Computed properties of La2YGe (P4/mmm)

This crystal was derived from La2YSn (P4/mmm) by replacing Sn by Ge.

r2SCAN: meta-GGA DFT (our DFT code), gave the structure
HSE06: hybrid DFT (our DFT code), relaxed for itself

Computing times, on virtual CPUs of a shared AMD EPYC server
Method | k-points | One run
r2SCAN (our DFT code) | 8×8×7 | 32 s on 1 CPU
r2SCAN+SOC (our DFT code) | 8×8×7 | 53 s on 1 CPU
SCAN+rVV10 (VASP) | 8×8×7 | not given
HSE06 (our DFT code) | 7×7×6 | 48 s on 2 CPUs
HSE12+SOC (our DFT code) | 7×7×6 | 2.3 min on 8 CPUs
One run is the wall time to compute the 4-atom cell from scratch, at fixed geometry with those k-points, plus any analysis of its bands, orbitals and charges, which differs between methods.

The plasma energy is the unscreened one, from the bands' slopes on the Fermi surface, which was sampled on a fine grid of its own, and not on the k-mesh. It is not the plasmon's energy, which is shifted by transitions between bands. Among metals that have been measured, Drude fits to optical data mostly come within 10% of such values for simple and noble metals. They are up to about 40% lower for transition metals and their compounds, and lower still for strongly correlated ones. The mean over directions is a root mean square. The product ρλ of resistivity and mean free path follows from the Fermi surface alone, which was sampled on a fine grid of its own, and not on the k-mesh. It assumes one mean free path λ for all electrons, and gives neither ρ nor λ by itself. The smaller it is, the less resistivity a thin film's or wire's surfaces add. As a guide to real films it is rough: among metals that have been measured, fits to resistivity against thickness match it for some, and are larger for most, at times tenfold. The mean over directions is a harmonic one. HSE06 tends to make a metal's bands too wide and its moments too large, so a GGA is often nearer to measurement.

The crystal is tetragonal (P4/mmm). Its primitive cell in extended XYZ format, in Å:
4
Lattice="4.6987 0 0 0 4.6987 0 0 0 5.0546" pbc="T T T"
Y 0 0 0
Ge 2.349 2.349 0
La 0 2.349 2.527
La 2.349 0 2.527

Property | r2SCAN | HSE06
Formation energy (eV/atom) | −0.409 | −0.374
Volume per atom (Å³) | 27.90 | 28.23
Drude plasma energy (mean over directions), in eV | 4.00 | n/a
Resistivity times mean free path, ρλ (mean over directions), in 10⁻¹⁶ Ω m² | 13.7 | n/a

It has no band gap in r2SCAN, and the states at the Fermi level are mainly La d and Y d. It has none in HSE06 or HSE12+SOC either.

At 0 K, the machine-learned potential PET-OMAD-S finds no imaginary vibration in a supercell of 32 atoms.